Relaxed structures: CrRu2Zn

The amount of Mg in CrRu2Zn was varied, by putting it in place of one Zn atom in cells of 32 and 16 atoms. In each cell the atoms and the lattice relaxed.

CrRu2Zn (P4/mmm), relaxed in HSE06:
{"group": "P4/mmm", "cell": {"a": 2.932, "c": 6.027}, "sites": [["Cr", "1a", 0, 0, 0], ["Ru", "2h", 0.5, 0.5, 0.2317], ["Zn", "1b", 0, 0, 0.5]]}

Mg substituting for Zn in CrRu2Zn (P4/mmm), 12.5% Mg, spin-polarized, relaxed in PBEsol:
{"group": "I4/mmm", "cell": {"a": 8.173, "c": 12.338}, "sites": [["Cr", "4d", 0, 0.5, 0.25], ["Cr", "4e", 0, 0, 0.2504], ["Cr", "8f", 0.25, 0.25, 0.25], ["Mg", "2a", 0, 0, 0], ["Ru", "16n", 0, 0.2497, 0.3686], ["Ru", "16n", 0, 0.2529, 0.1332], ["Zn", "2b", 0, 0, 0.5], ["Zn", "4c", 0, 0.5, 0], ["Zn", "8h", 0.249, 0.249, 0]]}

Mg substituting for Zn in CrRu2Zn (P4/mmm), 12.5% Mg, spin-polarized, relaxed in r2SCAN (doubtful):
{"group": "I4/mmm", "cell": {"a": 8.267, "c": 12.309}, "sites": [["Cr", "4d", 0, 0.5, 0.25], ["Cr", "4e", 0, 0, 0.2506], ["Cr", "8f", 0.25, 0.25, 0.25], ["Mg", "2a", 0, 0, 0], ["Ru", "16n", 0, 0.2492, 0.3703], ["Ru", "16n", 0, 0.252, 0.1317], ["Zn", "2b", 0, 0, 0.5], ["Zn", "4c", 0, 0.5, 0], ["Zn", "8h", 0.2487, 0.2487, 0]]}

Mg substituting for Zn in CrRu2Zn (P4/mmm), 25% Mg, relaxed in PBEsol:
{"group": "I4/mmm", "cell": {"a": 5.769, "c": 12.45}, "sites": [["Cr", "4d", 0, 0.5, 0.25], ["Cr", "4e", 0, 0, 0.2451], ["Mg", "2a", 0, 0, 0], ["Ru", "16m", 0.246, 0.246, 0.3667], ["Zn", "2b", 0, 0, 0.5], ["Zn", "4c", 0, 0.5, 0]]}

Mg substituting for Zn in CrRu2Zn (P4/mmm), 25% Mg, relaxed in r2SCAN:
{"group": "I4/mmm", "cell": {"a": 5.834, "c": 12.337}, "sites": [["Cr", "4d", 0, 0.5, 0.25], ["Cr", "4e", 0, 0, 0.2468], ["Mg", "2a", 0, 0, 0], ["Ru", "16m", 0.2469, 0.2469, 0.3666], ["Zn", "2b", 0, 0, 0.5], ["Zn", "4c", 0, 0.5, 0]]}

Mg substituting for Zn in CrRu2Zn (P4/mmm), 25% Mg, relaxed in HSE06:
{"group": "I4/mmm", "cell": {"a": 5.865, "c": 12.18}, "sites": [["Cr", "4d", 0, 0.5, 0.25], ["Cr", "4e", 0, 0, 0.2493], ["Mg", "2a", 0, 0, 0], ["Ru", "16m", 0.2479, 0.2479, 0.3645], ["Zn", "2b", 0, 0, 0.5], ["Zn", "4c", 0, 0.5, 0]]}
